Relaxed structures: BaPbZr2O6

The amount of F in BaPbZr2O6 was varied, by putting it in place of one O atom (4-fold site) in cells of 20 and 10 atoms. In each cell the atoms and the lattice relaxed.

F substituting for O (4-fold site) in BaPbZr2O6 (Pmm2), 8.33% F, relaxed in PBEsol (VASP):
20
Lattice="-4.226 -4.1848 0.0259 -4.226 4.1848 0.0259 0.0507 0 -8.376" pbc="T T T"
O -2.313 -2.092 -8.357
O -2.091 2.092 -8.356
O -4.309 2.092 -6.454
F -4.288 -2.092 -6.31
Zr -2.095 -2.092 -6.289
O -6.323 -0.009 -6.301
O -2.097 0.009 -6.327
Zr -2.329 2.092 -6.279
O -6.254 -2.092 -4.167
O -6.242 2.092 -4.16
Pb -4.866 -0.02 -4.02
Pb -0.64 0.02 -4.046
O -4.365 -2.092 -2.067
Zr -2.335 -2.092 -2.08
O -2.133 0.001 -2.051
Zr -2.333 2.092 -2.068
O -6.359 -0.001 -2.025
O -4.362 2.092 -1.921
Ba -4.408 -0.02 -0.011
Ba -0.182 0.02 -0.037

F substituting for O (4-fold site) in BaPbZr2O6 (Pmm2), 16.7% F, relaxed in PBEsol (VASP):
10
Lattice="0.0276 -4.1797 0.0086 -4.2547 0.028 0.1676 0.3285 0.0155 -8.3267" pbc="T T T"
O -1.925 -2.002 -8.192
F -3.968 -2.042 -6.338
O -1.728 -4.117 -6.188
Zr -1.851 -2.092 -6.093
O -2.38 -1.843 -4.076
Pb -0.243 -0.363 -3.971
Zr -2.337 -2.102 -1.975
O -0.205 -1.961 -1.974
O -2.304 -4.129 -1.876
Ba -0.122 -4.176 -0.069
